Relaxed structures: Sc3Zn2In

In Sc3Zn2In, every Zn atom was replaced by Ag or Cd. Each began in the structure of Sc3Zn2In, and the atoms and the lattice relaxed within its symmetry.

Sc3Zn2In (P4/mmm), relaxed in PBEsol (VASP):
{"group": "P4/mmm", "cell": {"a": 3.309, "c": 10.516}, "sites": [["In", "1d", 0.5, 0.5, 0.5], ["Sc", "1a", 0, 0, 0], ["Sc", "2g", 0, 0, 0.3116], ["Zn", "2h", 0.5, 0.5, 0.1516]]}

Sc3Zn2In (P4/mmm), relaxed in BEEF-vdW (VASP):
{"group": "P4/mmm", "cell": {"a": 3.37, "c": 10.691}, "sites": [["In", "1d", 0.5, 0.5, 0.5], ["Sc", "1a", 0, 0, 0], ["Sc", "2g", 0, 0, 0.3114], ["Zn", "2h", 0.5, 0.5, 0.1522]]}

Sc3Zn2In (P4/mmm), relaxed in LDA (SIESTA):
{"group": "P4/mmm", "cell": {"a": 3.264, "c": 10.31}, "sites": [["In", "1d", 0.5, 0.5, 0.5], ["Sc", "1a", 0, 0, 0], ["Sc", "2g", 0, 0, 0.3098], ["Zn", "2h", 0.5, 0.5, 0.1488]]}

Sc3Ag2In (P4/mmm), relaxed in PBEsol (VASP):
{"group": "P4/mmm", "cell": {"a": 3.4, "c": 10.459}, "sites": [["Ag", "2h", 0.5, 0.5, 0.1629], ["In", "1d", 0.5, 0.5, 0.5], ["Sc", "1a", 0, 0, 0], ["Sc", "2g", 0, 0, 0.3204]]}

Sc3Ag2In (P4/mmm), relaxed in BEEF-vdW (VASP):
{"group": "P4/mmm", "cell": {"a": 3.473, "c": 10.663}, "sites": [["Ag", "2h", 0.5, 0.5, 0.1633], ["In", "1d", 0.5, 0.5, 0.5], ["Sc", "1a", 0, 0, 0], ["Sc", "2g", 0, 0, 0.3217]]}

Sc3Ag2In (P4/mmm), relaxed in LDA (SIESTA):
{"group": "P4/mmm", "cell": {"a": 3.347, "c": 10.383}, "sites": [["Ag", "2h", 0.5, 0.5, 0.1613], ["In", "1d", 0.5, 0.5, 0.5], ["Sc", "1a", 0, 0, 0], ["Sc", "2g", 0, 0, 0.319]]}

Sc3Cd2In (P4/mmm), relaxed in BEEF-vdW (VASP):
{"group": "P4/mmm", "cell": {"a": 3.556, "c": 10.735}, "sites": [["Cd", "2h", 0.5, 0.5, 0.1638], ["In", "1d", 0.5, 0.5, 0.5], ["Sc", "1a", 0, 0, 0], ["Sc", "2g", 0, 0, 0.3308]]}

Sc3Cd2In (P4/mmm), relaxed in LDA (SIESTA):
{"group": "P4/mmm", "cell": {"a": 3.44, "c": 10.37}, "sites": [["Cd", "2h", 0.5, 0.5, 0.1627], ["In", "1d", 0.5, 0.5, 0.5], ["Sc", "1a", 0, 0, 0], ["Sc", "2g", 0, 0, 0.3284]]}

Sc3Ag2In (P4/mmm), held on the lattice of Sc3Zn2In, relaxed in PBEsol (VASP):
{"group": "P4/mmm", "cell": {"a": 3.31, "c": 10.514}, "sites": [["Ag", "2h", 0.5, 0.5, 0.1618], ["In", "1d", 0.5, 0.5, 0.5], ["Sc", "1a", 0, 0, 0], ["Sc", "2g", 0, 0, 0.3204]]}

Sc3Ag2In (P4/mmm), held on the lattice of Sc3Zn2In, relaxed in BEEF-vdW (VASP):
{"group": "P4/mmm", "cell": {"a": 3.37, "c": 10.689}, "sites": [["Ag", "2h", 0.5, 0.5, 0.1623], ["In", "1d", 0.5, 0.5, 0.5], ["Sc", "1a", 0, 0, 0], ["Sc", "2g", 0, 0, 0.3217]]}

Sc3Ag2In (P4/mmm), held on the lattice of Sc3Zn2In, relaxed in r2SCAN (VASP):
{"group": "P4/mmm", "cell": {"a": 3.341, "c": 10.633}, "sites": [["Ag", "2h", 0.5, 0.5, 0.1614], ["In", "1d", 0.5, 0.5, 0.5], ["Sc", "1a", 0, 0, 0], ["Sc", "2g", 0, 0, 0.3201]]}

Sc3Ag2In (P4/mmm), held on the lattice of Sc3Zn2In, relaxed in LDA (SIESTA):
{"group": "P4/mmm", "cell": {"a": 3.264, "c": 10.309}, "sites": [["Ag", "2h", 0.5, 0.5, 0.1614], ["In", "1d", 0.5, 0.5, 0.5], ["Sc", "1a", 0, 0, 0], ["Sc", "2g", 0, 0, 0.3198]]}
